Relaxed structures: Cd3SeTe2

A uniaxial stress strained Cd3SeTe2 along [001]. Positive strain is tensile. The atoms and the rest of the lattice relaxed, so that the only stress is the imposed one.

Cd3SeTe2 (Cm), relaxed in PBEsol (VASP):
{"group": "Cm", "cell": {"a": 14.906, "b": 4.506, "c": 12.671, "beta": 115.11}, "sites": [["Cd", "2a", 0.0048, 0, 0.4871], ["Cd", "2a", 0.1635, 0.5, 0.8323], ["Cd", "2a", 0.177, 0.5, 0.3426], ["Cd", "2a", 0.3267, 0, 0.6533], ["Cd", "2a", 0.3319, 0, 0.1816], ["Cd", "2a", 0.4955, 0.5, 0.003], ["Se", "2a", 0.1683, 0, 0.4517], ["Se", "2a", 0.3345, 0.5, 0.2962], ["Te", "2a", 0.0005, 0.5, 0.1362], ["Te", "2a", 0.1668, 0, 0.9646], ["Te", "2a", 0.3311, 0.5, 0.7863], ["Te", "2a", 0.4993, 0, 0.6152]]}

Cd3SeTe2 (Cm), -1% uniaxial strain along [001], relaxed in PBEsol (VASP):
{"group": "Cm", "cell": {"a": 14.93, "b": 4.524, "c": 12.544, "beta": 114.8}, "sites": [["Cd", "2a", 0.005, 0, 0.4868], ["Cd", "2a", 0.1635, 0.5, 0.8323], ["Cd", "2a", 0.1771, 0.5, 0.3427], ["Cd", "2a", 0.3268, 0, 0.6532], ["Cd", "2a", 0.3317, 0, 0.1817], ["Cd", "2a", 0.4954, 0.5, 0.0032], ["Se", "2a", 0.1684, 0, 0.4515], ["Se", "2a", 0.3346, 0.5, 0.2963], ["Te", "2a", 0.0004, 0.5, 0.1365], ["Te", "2a", 0.1666, 0, 0.9646], ["Te", "2a", 0.3311, 0.5, 0.7862], ["Te", "2a", 0.4993, 0, 0.615]]}

Cd3SeTe2 (Cm), -0.5% uniaxial strain along [001], relaxed in PBEsol (VASP):
{"group": "Cm", "cell": {"a": 14.918, "b": 4.515, "c": 12.607, "beta": 114.95}, "sites": [["Cd", "2a", 0.0049, 0, 0.487], ["Cd", "2a", 0.1635, 0.5, 0.8323], ["Cd", "2a", 0.1771, 0.5, 0.3426], ["Cd", "2a", 0.3267, 0, 0.6532], ["Cd", "2a", 0.3318, 0, 0.1817], ["Cd", "2a", 0.4955, 0.5, 0.0031], ["Se", "2a", 0.1684, 0, 0.4516], ["Se", "2a", 0.3346, 0.5, 0.2962], ["Te", "2a", 0.0005, 0.5, 0.1364], ["Te", "2a", 0.1667, 0, 0.9646], ["Te", "2a", 0.3311, 0.5, 0.7863], ["Te", "2a", 0.4993, 0, 0.6151]]}

Cd3SeTe2 (Cm), +0.5% uniaxial strain along [001], relaxed in PBEsol (VASP):
{"group": "Cm", "cell": {"a": 14.894, "b": 4.496, "c": 12.734, "beta": 115.26}, "sites": [["Cd", "2a", 0.0044, 0, 0.9971], ["Cd", "2a", 0.168, 0.5, 0.8184], ["Cd", "2a", 0.1734, 0.5, 0.3467], ["Cd", "2a", 0.323, 0, 0.6574], ["Cd", "2a", 0.3365, 0, 0.1678], ["Cd", "2a", 0.4952, 0.5, 0.5128], ["Se", "2a", 0.1655, 0, 0.7038], ["Se", "2a", 0.3318, 0.5, 0.5482], ["Te", "2a", 0.0008, 0.5, 0.3847], ["Te", "2a", 0.1689, 0, 0.2137], ["Te", "2a", 0.3331, 0.5, 0.0355], ["Te", "2a", 0.4995, 0, 0.864]]}

Cd3SeTe2 (Cm), +1% uniaxial strain along [001], relaxed in PBEsol (VASP):
{"group": "Cm", "cell": {"a": 14.883, "b": 4.487, "c": 12.797, "beta": 115.41}, "sites": [["Cd", "2a", 0.0043, 0, 0.9972], ["Cd", "2a", 0.168, 0.5, 0.8185], ["Cd", "2a", 0.1735, 0.5, 0.3466], ["Cd", "2a", 0.323, 0, 0.6574], ["Cd", "2a", 0.3365, 0, 0.1678], ["Cd", "2a", 0.4953, 0.5, 0.5127], ["Se", "2a", 0.1656, 0, 0.7039], ["Se", "2a", 0.3318, 0.5, 0.5481], ["Te", "2a", 0.0008, 0.5, 0.3846], ["Te", "2a", 0.1688, 0, 0.2136], ["Te", "2a", 0.333, 0.5, 0.0355], ["Te", "2a", 0.4994, 0, 0.8641]]}

Cd3SeTe2 (Cm), +1% uniaxial strain along [001], other dimensions held, relaxed in PBEsol (VASP):
{"group": "Cm", "cell": {"a": 14.933, "b": 4.506, "c": 12.797, "beta": 115.33}, "sites": [["Cd", "2a", 0.0042, 0, 0.9971], ["Cd", "2a", 0.168, 0.5, 0.8185], ["Cd", "2a", 0.1735, 0.5, 0.3466], ["Cd", "2a", 0.3231, 0, 0.6574], ["Cd", "2a", 0.3364, 0, 0.1678], ["Cd", "2a", 0.4954, 0.5, 0.5127], ["Se", "2a", 0.1656, 0, 0.7038], ["Se", "2a", 0.3318, 0.5, 0.5481], ["Te", "2a", 0.0008, 0.5, 0.3846], ["Te", "2a", 0.1688, 0, 0.2136], ["Te", "2a", 0.333, 0.5, 0.0355], ["Te", "2a", 0.4995, 0, 0.8641]]}
